Relaxed structures: CoCuAl2

One point defect at a time was put into CoCuAl2: Co vacancy; Cu-on-Co antisite; Cu vacancy. The perfect cell has 32 atoms. Its lattice was held, and the atoms relaxed.

CoCuAl2 (P4/mmm), spin-polarized, relaxed in PBEsol (VASP):
{"group": "P4/mmm", "cell": {"a": 2.841, "c": 5.975}, "sites": [["Al", "2g", 0, 0, 0.2656], ["Co", "1d", 0.5, 0.5, 0.5], ["Cu", "1c", 0.5, 0.5, 0]]}

A neutral Co vacancy in CoCuAl2 (P4/mmm), 32-atom cell, spin-polarized, relaxed in PBEsol (VASP):
{"group": "I4/mmm", "cell": {"a": 8.035, "c": 11.95}, "sites": [["Al", "16n", 0, 0.2446, 0.1137], ["Al", "16n", 0, 0.2511, 0.3826], ["Co", "2b", 0, 0, 0.5], ["Co", "4c", 0, 0.5, 0], ["Co", "8h", 0.2459, 0.2459, 0.5], ["Cu", "4d", 0, 0.5, 0.25], ["Cu", "4e", 0, 0, 0.2505], ["Cu", "8f", 0.25, 0.25, 0.25]]}

A neutral Cu-on-Co antisite in CoCuAl2 (P4/mmm), 32-atom cell, spin-polarized, relaxed in PBEsol (VASP):
{"group": "I4/mmm", "cell": {"a": 8.035, "c": 11.95}, "sites": [["Al", "16n", 0, 0.2499, 0.3833], ["Al", "16n", 0, 0.2535, 0.1191], ["Co", "2b", 0, 0, 0.5], ["Co", "4c", 0, 0.5, 0], ["Co", "8h", 0.2491, 0.2491, 0.5], ["Cu", "2a", 0, 0, 0], ["Cu", "4d", 0, 0.5, 0.25], ["Cu", "4e", 0, 0, 0.2517], ["Cu", "8f", 0.25, 0.25, 0.25]]}

A neutral Cu vacancy in CoCuAl2 (P4/mmm), 32-atom cell, spin-polarized, relaxed in PBEsol (VASP):
{"group": "I4/mmm", "cell": {"a": 8.035, "c": 11.95}, "sites": [["Al", "16n", 0, 0.2455, 0.1294], ["Al", "16n", 0, 0.2506, 0.3657], ["Co", "4d", 0, 0.5, 0.25], ["Co", "4e", 0, 0, 0.25], ["Co", "8f", 0.25, 0.25, 0.25], ["Cu", "2b", 0, 0, 0.5], ["Cu", "4c", 0, 0.5, 0], ["Cu", "8h", 0.2467, 0.2467, 0.5]]}
